Relaxed structures: Ta2RuNiSi2

Films of Ta2RuNiSi2 with (11-20) faces were cut to different thicknesses. Each has the bulk's composition, and bare surfaces. Indices refer to the conventional cell of the ordered crystal (R3m). On the cubic axes of the simpler crystal in which Ni and Ru aren't told apart, (11-20) is of the type {110}. The in-plane lattice was held at the bulk's, and all atoms relaxed.

The (11-20) surface of Ta2RuNiSi2 (R3m), 4.1 Å film, relaxed in r2SCAN:
12
Lattice="7.0546 0.0002 0 -2.3568 6.6574 0 0 0 15.0309" pbc="T T F"
Ru -1.073 3.233 6.416
Ni 3.473 0.04 6.538
Si 5.89 0.716 6.548
Si 1.264 4.223 6.498
Ta -1.255 5.919 6.626
Ta 3.447 2.513 6.687
Ta 2.268 5.842 8.344
Ta -0.076 2.59 8.405
Si 2.442 0.894 8.532
Ni 2.294 3.369 8.493
Si 4.711 4.044 8.483
Ru -2.252 6.561 8.614

The (11-20) surface of Ta2RuNiSi2 (R3m), 4.1 Å film, relaxed in PBEsol:
12
Lattice="7.0277 0.0003 0 -2.3478 6.6319 0 0 0 15.0309" pbc="T T F"
Ru -1.063 3.218 6.416
Si 1.237 4.222 6.516
Ni 3.457 0.044 6.55
Si 5.864 0.71 6.552
Ta -1.244 5.882 6.624
Ta 3.448 2.504 6.68
Ta -0.07 2.566 8.407
Ta 2.274 5.819 8.351
Si 2.411 0.906 8.515
Ni 2.283 3.36 8.481
Si 4.69 4.026 8.479
Ru -2.237 6.534 8.615

The (11-20) surface of Ta2RuNiSi2 (R3m), 4.1 Å film, relaxed in r2SCAN+rVV10:
12
Lattice="7.0397 0.0002 0 -2.3519 6.6433 0 0 0 15.0309" pbc="T T F"
Ru -1.069 3.225 6.414
Ni 3.466 0.041 6.541
Si 5.875 0.712 6.547
Si 1.261 4.217 6.495
Ta -1.251 5.906 6.626
Ta 3.438 2.509 6.683
Ta 2.262 5.83 8.348
Ta -0.075 2.584 8.404
Si 2.437 0.895 8.536
Ni 2.29 3.362 8.49
Si 4.699 4.034 8.484
Ru -2.245 6.546 8.617

The (11-20) surface of Ta2RuNiSi2 (R3m), 6.1 Å film, relaxed in r2SCAN:
18
Lattice="7.0546 0.0002 0 -2.3568 6.6574 0 0 0 17.0617" pbc="T T F"
Ru -1.137 3.29 6.514
Si 1.248 4.241 6.487
Ta -1.152 5.851 6.506
Si 5.695 0.826 6.606
Ta 3.449 2.507 6.552
Ni 3.47 0.041 6.661
Si 2.391 0.82 8.531
Ta 0.066 2.547 8.531
Ni 2.449 3.283 8.531
Si 4.759 4.087 8.531
Ta 2.346 5.751 8.531
Ru -2.282 6.588 8.531
Ni 3.47 0.041 10.401
Si 5.695 0.826 10.456
Ta 3.449 2.507 10.51
Ru -1.137 3.29 10.548
Si 1.248 4.241 10.575
Ta -1.152 5.851 10.555

The (11-20) surface of Ta2RuNiSi2 (R3m), 6.1 Å film, relaxed in PBEsol:
18
Lattice="7.0277 0.0003 0 -2.3478 6.6319 0 0 0 17.0617" pbc="T T F"
Ru -1.11 3.264 6.519
Si 1.225 4.248 6.501
Ta -1.158 5.814 6.512
Si 5.675 0.822 6.616
Ta 3.449 2.495 6.563
Ni 3.449 0.042 6.658
Si 2.38 0.829 8.531
Ta 0.077 2.533 8.531
Ni 2.442 3.284 8.531
Si 4.743 4.061 8.531
Ta 2.328 5.741 8.531
Ru -2.277 6.554 8.531
Ni 3.449 0.042 10.403
Si 5.675 0.822 10.445
Ta 3.449 2.495 10.499
Ru -1.11 3.264 10.543
Ta -1.158 5.814 10.55
Si 1.225 4.248 10.56

The (11-20) surface of Ta2RuNiSi2 (R3m), 6.1 Å film, relaxed in r2SCAN+rVV10:
18
Lattice="7.0397 0.0002 0 -2.3519 6.6433 0 0 0 17.0617" pbc="T T F"
Ru -1.13 3.28 6.514
Si 1.245 4.236 6.486
Ta -1.154 5.841 6.506
Si 5.686 0.82 6.602
Ta 3.442 2.502 6.554
Ni 3.461 0.041 6.662
Si 2.386 0.819 8.531
Ta 0.067 2.543 8.531
Ni 2.444 3.277 8.531
Si 4.75 4.077 8.531
Ta 2.339 5.74 8.531
Ru -2.279 6.574 8.531
Ni 3.461 0.041 10.4
Si 5.686 0.82 10.46
Ta 3.442 2.502 10.508
Ru -1.13 3.28 10.548
Si 1.245 4.236 10.575
Ta -1.154 5.841 10.556

The (11-20) surface of Ta2RuNiSi2 (R3m), 8.1 Å film, relaxed in r2SCAN:
24
Lattice="7.0546 0.0002 0 -2.3568 6.6574 0 0 0 19.0926" pbc="T T F"
Ru -1.145 3.301 6.476
Si 1.265 4.224 6.46
Ta -1.145 5.872 6.5
Si 5.678 0.839 6.601
Ta 3.417 2.523 6.579
Ni 3.467 0.036 6.684
Si 2.384 0.815 8.536
Ta 0.049 2.533 8.475
Si 4.731 4.117 8.481
Ta 2.345 5.758 8.531
Ru -2.32 6.628 8.506
Ni 2.405 3.299 8.57
Ni 1.226 6.627 10.522
Si 5.91 0.788 10.612
Ta 3.524 2.43 10.561
Ru -1.141 3.3 10.586
Si 1.205 4.143 10.556
Ta -1.129 5.861 10.618
Ni 2.289 3.365 12.408
Si 4.5 4.168 12.492
Ta 2.239 5.852 12.514
Si 2.443 0.895 12.633
Ta 0.033 2.543 12.592
Ru -2.324 6.63 12.616

The (11-20) surface of Ta2RuNiSi2 (R3m), 8.1 Å film, relaxed in PBEsol:
24
Lattice="7.0277 0.0003 0 -2.3478 6.6319 0 0 0 19.0926" pbc="T T F"
Ru -1.14 3.288 6.486
Si 1.248 4.214 6.475
Ta -1.149 5.843 6.508
Si 5.663 0.84 6.615
Ta 3.41 2.511 6.587
Ni 3.454 0.035 6.684
Si 2.378 0.813 8.538
Ta 0.055 2.521 8.482
Si 4.713 4.099 8.487
Ta 2.334 5.737 8.536
Ru -2.311 6.602 8.511
Ni 2.397 3.289 8.573
Ni 1.224 6.605 10.519
Si 5.887 0.783 10.605
Ta 3.508 2.421 10.557
Ru -1.137 3.286 10.581
Si 1.204 4.129 10.555
Ta -1.119 5.837 10.61
Ni 2.28 3.351 12.409
Si 4.489 4.156 12.478
Ta 2.236 5.827 12.505
Si 2.422 0.898 12.618
Ta 0.025 2.527 12.585
Ru -2.314 6.604 12.607

The (11-20) surface of Ta2RuNiSi2 (R3m), 8.1 Å film, relaxed in r2SCAN+rVV10:
24
Lattice="7.0397 0.0002 0 -2.3519 6.6433 0 0 0 19.0926" pbc="T T F"
Ru -1.141 3.292 6.475
Si 1.263 4.219 6.461
Ta -1.149 5.861 6.502
Si 5.671 0.831 6.597
Ta 3.409 2.517 6.582
Ni 3.459 0.036 6.687
Si 2.379 0.813 8.539
Ta 0.049 2.528 8.475
Si 4.722 4.108 8.482
Ta 2.339 5.747 8.534
Ru -2.315 6.615 8.511
Ni 2.4 3.293 8.572
Ni 1.224 6.615 10.521
Si 5.898 0.786 10.611
Ta 3.515 2.426 10.558
Ru -1.139 3.293 10.582
Si 1.203 4.135 10.554
Ta -1.126 5.85 10.617
Ni 2.283 3.358 12.406
Si 4.495 4.153 12.496
Ta 2.233 5.839 12.51
Si 2.439 0.897 12.632
Ta 0.027 2.54 12.591
Ru -2.317 6.613 12.618

The (11-20) surface of Ta2RuNiSi2 (R3m), 10.2 Å film, relaxed in r2SCAN:
30
Lattice="7.0546 0.0002 0 -2.3568 6.6574 0 0 0 21.1235" pbc="T T F"
Ru -1.146 3.306 6.459
Si 1.272 4.231 6.459
Ta -1.149 5.874 6.488
Si 5.652 0.848 6.594
Ta 3.41 2.531 6.58
Ni 3.454 0.045 6.695
Si 2.369 0.823 8.545
Ta 0.047 2.542 8.459
Si 4.74 4.124 8.474
Ta 2.327 5.769 8.548
Ru -2.333 6.626 8.479
Ni 2.413 3.298 8.584
Si 5.872 0.8 10.562
Ta 3.544 2.443 10.562
Ru -1.157 3.311 10.562
Si 1.218 4.133 10.562
Ta -1.13 5.82 10.562
Ni 1.193 6.649 10.562
Ni 2.413 3.298 12.54
Si 2.369 0.823 12.579
Si 4.74 4.124 12.649
Ta 2.327 5.769 12.576
Ru -2.333 6.626 12.645
Ta 0.047 2.542 12.664
Ni 3.454 0.045 14.428
Si 5.652 0.848 14.529
Ta 3.41 2.531 14.543
Ta -1.149 5.874 14.636
Ru -1.146 3.306 14.664
Si 1.272 4.231 14.664

The (11-20) surface of Ta2RuNiSi2 (R3m), 10.2 Å film, relaxed in PBEsol:
30
Lattice="7.0277 0.0003 0 -2.3478 6.6319 0 0 0 21.1235" pbc="T T F"
Ru -1.138 3.294 6.473
Si 1.257 4.221 6.473
Ta -1.151 5.845 6.498
Si 5.633 0.852 6.615
Ta 3.402 2.522 6.591
Ni 3.44 0.045 6.699
Ta 0.052 2.529 8.471
Si 4.721 4.105 8.484
Ru -2.326 6.599 8.488
Si 2.362 0.822 8.551
Ni 2.405 3.287 8.589
Ta 2.315 5.746 8.556
Si 5.852 0.797 10.562
Ta 3.529 2.433 10.562
Ru -1.151 3.297 10.562
Si 1.215 4.117 10.562
Ta -1.124 5.798 10.562
Ni 1.19 6.623 10.562
Ni 2.405 3.287 12.534
Si 2.362 0.822 12.572
Si 4.721 4.105 12.64
Ta 2.315 5.746 12.567
Ru -2.326 6.599 12.636
Ta 0.052 2.529 12.653
Ni 3.44 0.045 14.424
Si 5.633 0.852 14.509
Ta 3.402 2.522 14.532
Ta -1.151 5.845 14.625
Ru -1.138 3.294 14.65
Si 1.257 4.221 14.65

The (11-20) surface of Ta2RuNiSi2 (R3m), 10.2 Å film, relaxed in r2SCAN+rVV10:
30
Lattice="7.0397 0.0002 0 -2.3519 6.6433 0 0 0 21.1235" pbc="T T F"
Ru -1.141 3.297 6.461
Si 1.271 4.226 6.462
Ta -1.152 5.863 6.491
Si 5.645 0.841 6.592
Ta 3.402 2.525 6.586
Ni 3.446 0.045 6.7
Si 2.364 0.822 8.549
Ta 0.047 2.537 8.463
Si 4.73 4.114 8.478
Ru -2.329 6.613 8.484
Ni 2.408 3.292 8.588
Ta 2.32 5.757 8.552
Si 5.859 0.798 10.562
Ta 3.535 2.439 10.562
Ru -1.153 3.303 10.562
Si 1.217 4.125 10.562
Ta -1.127 5.809 10.562
Ni 1.19 6.636 10.562
Ni 2.408 3.292 12.536
Si 2.364 0.822 12.574
Si 4.73 4.114 12.646
Ta 2.32 5.757 12.571
Ru -2.329 6.613 12.639
Ta 0.047 2.537 12.66
Ni 3.446 0.045 14.424
Si 5.645 0.841 14.531
Ta 3.402 2.525 14.537
Ta -1.152 5.863 14.632
Ru -1.141 3.297 14.662
Si 1.271 4.226 14.662
